Relaxed structures: AuAg4In

Films of AuAg4In were cut with (010) or (100) faces. Each has the bulk's composition, and bare surfaces. Indices refer to the conventional cell of the ordered crystal (Cmmm). On the tetragonal axes of the simpler crystal in which In and Au aren't told apart, (010) is of the type {001} and (100) is of the type {110}. The in-plane lattice was held at the bulk's, and all atoms relaxed.

AuAg4In (Cmmm), relaxed in r2SCAN:
{"group": "Cmmm", "cell": {"a": 4.115, "b": 12.676, "c": 4.144}, "sites": [["Ag", "4i", 0, 0.3298, 0], ["Ag", "4j", 0, 0.1686, 0.5], ["Au", "2a", 0, 0, 0], ["In", "2c", 0, 0.5, 0.5]]}

AuAg4In (Cmmm), relaxed in PBEsol:
{"group": "Cmmm", "cell": {"a": 4.09, "b": 12.427, "c": 4.112}, "sites": [["Ag", "4i", 0, 0.3298, 0], ["Ag", "4j", 0, 0.1681, 0.5], ["Au", "2a", 0, 0, 0], ["In", "2c", 0, 0.5, 0.5]]}

The (010) surface of AuAg4In (Cmmm), 12.5 Å film, relaxed in r2SCAN:
12
Lattice="4.1443 0 0 0 4.1152 0 0 0 23.464" pbc="T T F"
Ag 0 0 6.501
Ag 2.072 2.058 6.498
In 2.072 0 8.576
Au 0 2.058 8.587
Ag 0 0 10.721
Ag 2.072 2.058 10.707
Ag 0 2.058 12.743
Ag 2.072 0 12.757
Au 0 0 14.877
In 2.072 2.058 14.888
Ag 2.072 0 16.966
Ag 0 2.058 16.963

The (010) surface of AuAg4In (Cmmm), 12.5 Å film, relaxed in PBEsol:
12
Lattice="4.113 0 0 0 4.0893 0 0 0 23.464" pbc="T T F"
Ag 0 0 6.597
Ag 2.057 2.045 6.598
In 2.057 0 8.637
Au 0 2.045 8.641
Ag 0 0 10.739
Ag 2.057 2.045 10.719
Ag 2.057 0 12.745
Ag 0 2.045 12.725
Au 0 0 14.823
In 2.057 2.045 14.827
Ag 2.057 0 16.866
Ag 0 2.045 16.867

The (100) surface of AuAg4In (Cmmm), 8.2 Å film, relaxed in r2SCAN:
24
Lattice="4.1443 0 0 0 12.6757 0 0 0 19.1229" pbc="T T F"
In 2.072 0 6.295
Ag 0 2.158 6.505
Ag 2.072 4.245 6.502
Ag 2.072 8.43 6.502
Ag 0 10.517 6.505
Au 0 6.338 6.63
Au 0 0 8.48
Ag 2.072 2.141 8.501
Ag 0 4.16 8.549
Ag 0 8.516 8.549
Ag 2.072 10.535 8.501
In 2.072 6.338 8.587
In 2.072 0 10.536
Ag 0 2.178 10.574
Ag 2.072 4.197 10.622
Au 0 6.338 10.643
Ag 2.072 8.479 10.622
Ag 0 10.498 10.574
Au 0 0 12.493
Ag 2.072 2.092 12.621
Ag 0 4.179 12.618
Ag 0 8.496 12.618
Ag 2.072 10.583 12.621
In 2.072 6.338 12.828

The (100) surface of AuAg4In (Cmmm), 8.2 Å film, relaxed in PBEsol:
24
Lattice="4.113 0 0 0 12.4261 0 0 0 19.1229" pbc="T T F"
In 2.057 0 6.342
Ag 0 2.103 6.54
Ag 2.057 4.15 6.526
Ag 2.057 8.276 6.526
Ag 0 10.323 6.54
Au 0 6.213 6.622
Au 0 0 8.521
Ag 2.057 2.087 8.516
Ag 2.057 10.34 8.516
Ag 0 4.082 8.55
In 2.057 6.213 8.566
Ag 0 8.344 8.55
In 2.057 0 10.557
Ag 0 2.131 10.573
Ag 2.057 4.126 10.607
Au 0 6.213 10.602
Ag 2.057 8.3 10.607
Ag 0 10.295 10.573
Au 0 0 12.501
Ag 2.057 2.063 12.597
Ag 0 4.11 12.583
Ag 0 8.316 12.583
Ag 2.057 10.363 12.597
In 2.057 6.213 12.781
